Relaxed structures: Sn3Si5C4Ge4

One point defect at a time was put into Sn3Si5C4Ge4: C vacancy (site 1 of 4); Ge vacancy (site 4 of 4); Sn vacancy (next to 3 C). The perfect cell has 48 atoms. Its lattice was held, and the atoms relaxed.

Sn3Si5C4Ge4 (P3m1), relaxed in PBEsol (GPAW):
{"group": "P3m1", "cell": {"a": 3.629, "c": 24.665}, "sites": [["C", "1a", 0, 0, 0.3867], ["C", "1a", 0, 0, 0.8619], ["C", "1b", "1/3", "2/3", 0.504], ["C", "1b", "1/3", "2/3", 0.7641], ["Ge", "1b", "1/3", "2/3", 0.2508], ["Ge", "1b", "1/3", "2/3", 0.9799], ["Ge", "1c", "2/3", "1/3", 0.1152], ["Ge", "1c", "2/3", "1/3", 0.6491], ["Si", "1a", 0, 0, 0.9392], ["Si", "1b", "1/3", "2/3", 0.076], ["Si", "1b", "1/3", "2/3", 0.8411], ["Si", "1c", "2/3", "1/3", 0.212], ["Si", "1c", "2/3", "1/3", 0.7467], ["Sn", "1a", 0, 0, 0.4754], ["Sn", "1b", "1/3", "2/3", 0.3575], ["Sn", "1b", "1/3", "2/3", 0.5922]]}

A neutral C vacancy (site 1 of 4) in Sn3Si5C4Ge4 (P3m1), 48-atom cell, relaxed in r2SCAN (VASP):
{"group": "P31m", "cell": {"a": 6.332, "c": 24.519}, "sites": [["C", "1a", 0, 0, 0.136], ["C", "2b", "1/3", "2/3", 0.1359], ["C", "2b", "1/3", "2/3", 0.6149], ["C", "3c", 0, 0.666, 0.2349], ["C", "3c", 0, 0.6664, 0.4963], ["Ge", "3c", 0, 0.3315, 0.3523], ["Ge", "3c", 0, 0.3329, 0.8849], ["Ge", "3c", 0, 0.6652, 0.75], ["Ge", "3c", 0, 0.6666, 0.0188], ["Si", "1a", 0, 0, 0.0579], ["Si", "2b", "1/3", "2/3", 0.0579], ["Si", "3c", 0, 0.3316, 0.7878], ["Si", "3c", 0, 0.3325, 0.2556], ["Si", "3c", 0, 0.6661, 0.1582], ["Si", "3c", 0, 0.6665, 0.9227], ["Sn", "1a", 0, 0, 0.5324], ["Sn", "2b", "1/3", "2/3", 0.5257], ["Sn", "3c", 0, 0.6657, 0.4086], ["Sn", "3c", 0, 0.6815, 0.6415]]}

A neutral C vacancy (site 1 of 4) in Sn3Si5C4Ge4 (P3m1), 48-atom cell, relaxed in PBEsol (GPAW):
{"group": "P31m", "cell": {"a": 6.286, "c": 24.665}, "sites": [["C", "1a", 0, 0, 0.1379], ["C", "2b", "1/3", "2/3", 0.1377], ["C", "2b", "1/3", "2/3", 0.6142], ["C", "3c", 0, 0.6654, 0.2353], ["C", "3c", 0, 0.6667, 0.4963], ["Ge", "3c", 0, 0.3263, 0.351], ["Ge", "3c", 0, 0.333, 0.8845], ["Ge", "3c", 0, 0.6639, 0.7478], ["Ge", "3c", 0, 0.6666, 0.0196], ["Si", "1a", 0, 0, 0.0605], ["Si", "2b", "1/3", "2/3", 0.0604], ["Si", "3c", 0, 0.3306, 0.7878], ["Si", "3c", 0, 0.3329, 0.254], ["Si", "3c", 0, 0.666, 0.1586], ["Si", "3c", 0, 0.6666, 0.9239], ["Sn", "1a", 0, 0, 0.5316], ["Sn", "2b", "1/3", "2/3", 0.5256], ["Sn", "3c", 0, 0.6612, 0.4094], ["Sn", "3c", 0, 0.686, 0.6398]]}

A neutral Ge vacancy (site 4 of 4) in Sn3Si5C4Ge4 (P3m1), 48-atom cell, relaxed in r2SCAN (VASP):
{"group": "P31m", "cell": {"a": 6.332, "c": 24.519}, "sites": [["C", "3c", 0, 0.3317, 0.4937], ["C", "3c", 0, 0.3443, 0.2357], ["C", "3c", 0, 0.6659, 0.6127], ["C", "3c", 0, 0.7021, 0.1367], ["Ge", "1a", 0, 0, 0.8867], ["Ge", "2b", "1/3", "2/3", 0.3539], ["Ge", "2b", "1/3", "2/3", 0.8846], ["Ge", "3c", 0, 0.332, 0.7499], ["Ge", "3c", 0, 0.3387, 0.02], ["Si", "1a", 0, 0, 0.2685], ["Si", "1a", 0, 0, 0.7886], ["Si", "2b", "1/3", "2/3", 0.2554], ["Si", "2b", "1/3", "2/3", 0.7871], ["Si", "3c", 0, 0.2846, 0.1616], ["Si", "3c", 0, 0.3363, 0.9235], ["Si", "3c", 0, 0.6747, 0.0606], ["Sn", "3c", 0, 0.2773, 0.404], ["Sn", "3c", 0, 0.3328, 0.6419], ["Sn", "3c", 0, 0.6651, 0.5225]]}

A neutral Ge vacancy (site 4 of 4) in Sn3Si5C4Ge4 (P3m1), 48-atom cell, relaxed in PBEsol (GPAW):
{"group": "P31m", "cell": {"a": 6.286, "c": 24.665}, "sites": [["C", "3c", 0, 0.3319, 0.494], ["C", "3c", 0, 0.3478, 0.2373], ["C", "3c", 0, 0.6661, 0.6118], ["C", "3c", 0, 0.6732, 0.1383], ["Ge", "1a", 0, 0, 0.8846], ["Ge", "2b", "1/3", "2/3", 0.3547], ["Ge", "2b", "1/3", "2/3", 0.8837], ["Ge", "3c", 0, 0.3327, 0.7476], ["Ge", "3c", 0, 0.3352, 0.0197], ["Si", "1a", 0, 0, 0.2709], ["Si", "1a", 0, 0, 0.7873], ["Si", "2b", "1/3", "2/3", 0.2566], ["Si", "2b", "1/3", "2/3", 0.7867], ["Si", "3c", 0, 0.3254, 0.1616], ["Si", "3c", 0, 0.3344, 0.9235], ["Si", "3c", 0, 0.6693, 0.061], ["Sn", "3c", 0, 0.2759, 0.405], ["Sn", "3c", 0, 0.333, 0.6404], ["Sn", "3c", 0, 0.6651, 0.5223]]}

A neutral Sn vacancy (next to 3 C) in Sn3Si5C4Ge4 (P3m1), 48-atom cell, relaxed in r2SCAN (VASP):
{"group": "P31m", "cell": {"a": 6.332, "c": 24.519}, "sites": [["C", "1a", 0, 0, 0.2368], ["C", "1a", 0, 0, 0.4992], ["C", "2b", "1/3", "2/3", 0.237], ["C", "2b", "1/3", "2/3", 0.5007], ["C", "3c", 0, 0.3152, 0.6201], ["C", "3c", 0, 0.3377, 0.1373], ["Ge", "1a", 0, 0, 0.0219], ["Ge", "1a", 0, 0, 0.6512], ["Ge", "2b", "1/3", "2/3", 0.017], ["Ge", "2b", "1/3", "2/3", 0.7578], ["Ge", "3c", 0, 0.6653, 0.3556], ["Ge", "3c", 0, 0.6769, 0.8823], ["Si", "1a", 0, 0, 0.1596], ["Si", "1a", 0, 0, 0.9269], ["Si", "2b", "1/3", "2/3", 0.1599], ["Si", "2b", "1/3", "2/3", 0.9193], ["Si", "3c", 0, 0.3371, 0.0588], ["Si", "3c", 0, 0.6661, 0.2584], ["Si", "3c", 0, 0.7514, 0.7847], ["Sn", "1a", 0, 0, 0.4114], ["Sn", "2b", "1/3", "2/3", 0.4126], ["Sn", "2b", "1/3", "2/3", 0.6494], ["Sn", "3c", 0, 0.3301, 0.5315]]}

A neutral Sn vacancy (next to 3 C) in Sn3Si5C4Ge4 (P3m1), 48-atom cell, relaxed in PBEsol (GPAW):
{"group": "P31m", "cell": {"a": 6.286, "c": 24.665}, "sites": [["C", "1a", 0, 0, 0.2374], ["C", "1a", 0, 0, 0.4998], ["C", "2b", "1/3", "2/3", 0.2377], ["C", "2b", "1/3", "2/3", 0.5017], ["C", "3c", 0, 0.3147, 0.6203], ["C", "3c", 0, 0.3378, 0.1389], ["Ge", "1a", 0, 0, 0.0224], ["Ge", "1a", 0, 0, 0.6519], ["Ge", "2b", "1/3", "2/3", 0.0169], ["Ge", "2b", "1/3", "2/3", 0.7569], ["Ge", "3c", 0, 0.6649, 0.3551], ["Ge", "3c", 0, 0.6782, 0.8795], ["Si", "1a", 0, 0, 0.1601], ["Si", "1a", 0, 0, 0.9273], ["Si", "2b", "1/3", "2/3", 0.1606], ["Si", "2b", "1/3", "2/3", 0.9192], ["Si", "3c", 0, 0.3382, 0.0611], ["Si", "3c", 0, 0.6661, 0.257], ["Si", "3c", 0, 0.7577, 0.7816], ["Sn", "1a", 0, 0, 0.4127], ["Sn", "2b", "1/3", "2/3", 0.4141], ["Sn", "2b", "1/3", "2/3", 0.649], ["Sn", "3c", 0, 0.3298, 0.5321]]}
